Monoclinic ScAsRu2O6 from first principles

This crystal was modelled from ScBiRu2O6 (C2/m; itself made from BiFeO3 by substitution) by replacing Bi by As.

We optimised the atoms and lattice with plane-wave r2SCAN in VASP, keeping the symmetry. We then ran RPA@r2SCAN (VASP) on the result. For comparison we relaxed it with the machine-learned potential MACE-MPA-0.

Computing times, on virtual CPUs of a shared AMD EPYC server
Method | k-points | One run
r2SCAN (VASP) | 8×8×4 | not given
r2SCAN (GPAW) | 8×8×4 | 8.5 min on 8 CPUs
mBEEF (VASP) | 8×8×4 | not given
RPA@r2SCAN (VASP) | n/a | not given
MACE-MPA-0 | n/a | under 1 s on 1 CPU
PBEsol+DMFT (w2dynamics) | 10×10×4 | not given
One run is the wall time to compute the 10-atom cell from scratch, at fixed geometry with those k-points, plus any analysis of its bands, orbitals and charges, which differs between methods. The RPA's time for a cell covers about twenty starts of its program, on the primitive cell and several k-meshes, which count as one run. DMFT's k-points and times are for primitive cells, which can have fewer atoms, and one run covers its bands and all the iterations of its loop.

A machine-learned potential finds that this structure, once disturbed, distorts and gains at least 370 meV per atom. The RPA's numerical error is about 5 meV per atom in a crystal with a clear gap and 15 in one without, or at times three times that, so it doesn't resolve smaller differences. The density of states is a broadened average over interpolated bands, and can be 20% or more from the value at the Fermi level itself.

Formation energy (eV/atom): r2SCAN gives −1.172, RPA@r2SCAN gives −1.068, MACE-MPA-0 gives −1.189
Volume per atom (Å³): r2SCAN gives 11.14, MACE-MPA-0 gives 11.33
Density of states at E_F (states/eV per atom): r2SCAN gives 0.61

It has no band gap in r2SCAN, and the states at the Fermi level are mainly Ru d. Dynamical mean-field theory (PBEsol+DMFT in w2dynamics; U = 4.8 eV and J = 0.62 eV on Ru d; a static U of 2 eV on As p and 8 eV on O p) describes the paramagnet at 600 K. Such results depend on U and J, and some true Mott insulators stay metals. The paramagnet is a Fermi liquid. It has a mass enhancement of 1.4 and no large unscreened d moment.

At 0 K, MACE-MPA-0 finds it unstable, with imaginary vibration at the zone centre (down to 262i cm⁻¹).

The crystal is monoclinic (C2/m). Its primitive cell in POSCAR format:
ScAsRu2O6
1.0
2.4016 -3.0743 -0.1798
2.4016 3.0743 -0.1798
-0.5563 0 7.5883
O Sc Ru As
6 1 2 1
Direct
0.3696 0.9775 0.7321
0.9775 0.3696 0.7321
0.5 0.5 0
0.6304 0.0225 0.2679
0.0225 0.6304 0.2679
0.5 0.5 0.5
0 0 0.5
0.5149 0.5149 0.755
0.4851 0.4851 0.245
0 0 0